Li3FeNi4O8 (C2/m)

The starting structure is Materials Project mp-757010.

VASP relaxed the atoms and the lattice in PBE+U, with PBE PAW potentials (Li_sv, O, Fe_pv, Ni_pv), a 520 eV cutoff, Gaussian smearing of 0.05 eV, U = 5.3 eV on Fe d, U = 6.2 eV on Ni d and 5×5×5 k-points along the computed cell's own vectors. r2SCAN was run once at that geometry, with no U, from the same starting spins. The spins are collinear and spin–orbit coupling is left out, so no moment has an orbital part. An atom's moment is the part within a sphere round it, so the atoms' moments needn't add up to the cell's. In a test, such moments on V to Ni lay typically 0.2 to 0.4 μB from measured ordered moments. In a test, a search of spin orders like the one below ended with antiparallel spins for three in four known antiferromagnets, and with parallel ones for seven in eight ferromagnets.

Computing times, on virtual CPUs of a shared Intel Xeon server
Method | k-points | Work | Runs | Total CPU time
PBE+U (VASP) | 5×5×5 | 1 cell of 16 atoms, relaxed | 12 | 6.6 h
r2SCAN (VASP) | 5×5×5 | 1 cell of 16 atoms, fixed geometry | 1 | 58 min
A total includes any relaxation, mostly from another method's geometry, and further runs for band edges, spin states, other properties or references, whose cells and meshes can differ.

In a metal, r2SCAN tends to overstate moments. The PBE+U formation energy is against the pure elements, each relaxed by the same method but with no U on Fe or Ni. It includes the fitted corrections of Wang et al. (2021) that the Materials Project uses: −0.687 eV for each O, −2.256 eV for each Fe and −2.541 eV for each Ni. In a test on known compounds, such values lay typically 0.05 eV per atom from measured enthalpies, and over 0.18 in one case of ten. It doesn't show whether the crystal is stable against other compounds.

Property | Method and value
Net spin moment of the 16-atom cell | PBE+U gives 11.00 μB, r2SCAN gives 11.00 μB
Formation energy | PBE+U gives −1.550 eV/atom
Volume | PBE+U gives 9.01 Å³ per atom

In PBE+U the state given has parallel spins, and no gap or one of under 0.1 eV. Its spins started with sizes of 5 μB on Fe and 3 μB on Ni. The crystal was first relaxed from a start with parallel spins, and two other patterns of signs were then tried at that geometry. The first state is the one given. The nearest other had antiparallel spins that don't cancel, with a net moment of 4.65 μB for this cell, and lay 8 meV per atom of Fe or Ni above it. So small a difference leaves the true order open. The relaxation kept the symmetry of the atoms and their starting spins. Any distortions of under 0.02 Å were then averaged out.

The crystal is monoclinic (C2/m). Its 16-atom cell in JSON:
{"lattice_angstrom": [[5.1035, -2.9283, -0.0111], [5.1035, 2.9283, -0.0111], [-3.3412, 0.0, 4.8288]], "species": ["Li", "Li", "Li", "O", "O", "O", "O", "O", "O", "O", "O", "Fe", "Ni", "Ni", "Ni", "Ni"], "fractional": [[0.5, 0.0, 0.5], [0.0, 0.0, 0.5], [0.0, 0.5, 0.5], [0.2582, 0.2582, 0.7769], [0.7435, 0.2556, 0.7557], [0.2556, 0.7435, 0.7557], [0.7501, 0.7501, 0.7641], [0.2499, 0.2499, 0.2359], [0.7444, 0.2565, 0.2443], [0.2565, 0.7444, 0.2443], [0.7418, 0.7418, 0.2231], [0.5, 0.5, 0.0], [0.5, 0.5, 0.5], [0.0, 0.0, 0.0], [0.5, 0.0, 0.0], [0.0, 0.5, 0.0]]}

Spin moments in μB, in the same order of atoms:
PBE+U: 0.00 0.01 0.00 −0.06 0.09 0.09 −0.07 −0.07 0.09 0.09 −0.06 4.24 1.72 1.72 1.56 1.56
r2SCAN: 0.00 0.00 0.00 0.06 0.22 0.22 0.07 0.07 0.22 0.22 0.06 4.06 1.53 1.53 1.24 1.24